Computed properties of Ge5Si7 (P3m1)

The starting structure is that of Si (Fd-3m), with 5/12 of the Si replaced by Ge in one ordered arrangement.

PBE: plane-wave DFT (VASP), gave the structure
HSE06: hybrid DFT (VASP), at the PBE geometry
MACE-MPA-0: machine-learned potential, relaxed for itself

Computing times, on virtual CPUs of a shared server
Method | k-points | One run
PBE (VASP) | 7×7×1 | 2.3 min on 1 CPU
r2SCAN+rVV10 (VASP) | 7×7×1 | 21 min on 2 CPUs
HSE06 (VASP) | 4×4×1 | 3.8 min on 2 CPUs
MACE-MPA-0 | n/a | under 1 s on 1 CPU
One run is the wall time to compute the 12-atom cell from scratch, at fixed geometry with those k-points, plus any analysis of its bands, orbitals and charges, which differs between methods.

In PBE, the conduction edge lies off the points of symmetry and was only roughly located, which at times puts the electron mass 10% or more off.

data_Ge5Si7
_symmetry_space_group_name_H-M 'P3m1'
_symmetry_Int_Tables_number 156
_cell_length_a 3.946
_cell_length_b 3.946
_cell_length_c 19.3
_cell_angle_alpha 90
_cell_angle_beta 90
_cell_angle_gamma 120
loop_
_atom_site_label
_atom_site_fract_x
_atom_site_fract_y
_atom_site_fract_z
Si1 0.6667 0.3333 0.9147
Si2 0 0 0.7472
Si3 0.6667 0.3333 0.5403
Si4 0.3333 0.6667 0.5795
Si5 0 0 0.3782
Si6 0.6667 0.3333 0.4175
Si7 0 0 0.2557
Ge1 0 0 0.8727
Ge2 0.3333 0.6667 0.7052
Ge3 0.3333 0.6667 0.2138
Ge4 0.6667 0.3333 0.0399
Ge5 0.3333 0.6667 0.0852

At 0 K, MACE-MPA-0 finds no imaginary vibration in a supercell of 48 atoms. In PBE it is unstable against its elements.

Property | Method and value
Band gap (eV) | PBE gives 0.40, HSE06 gives 1.00
Formation energy (eV/atom) | PBE gives 0.023, MACE-MPA-0 gives 0.017
Volume per atom (Å³) | PBE gives 21.69, MACE-MPA-0 gives 21.54
Bulk modulus (GPa) | MACE-MPA-0 gives 80
Harmonic-mean electron mass (m_e) | PBE gives 0.313

In PBE the gap is indirect; the valence edge is mainly Ge p; the conduction edge is mainly Si p and Si s.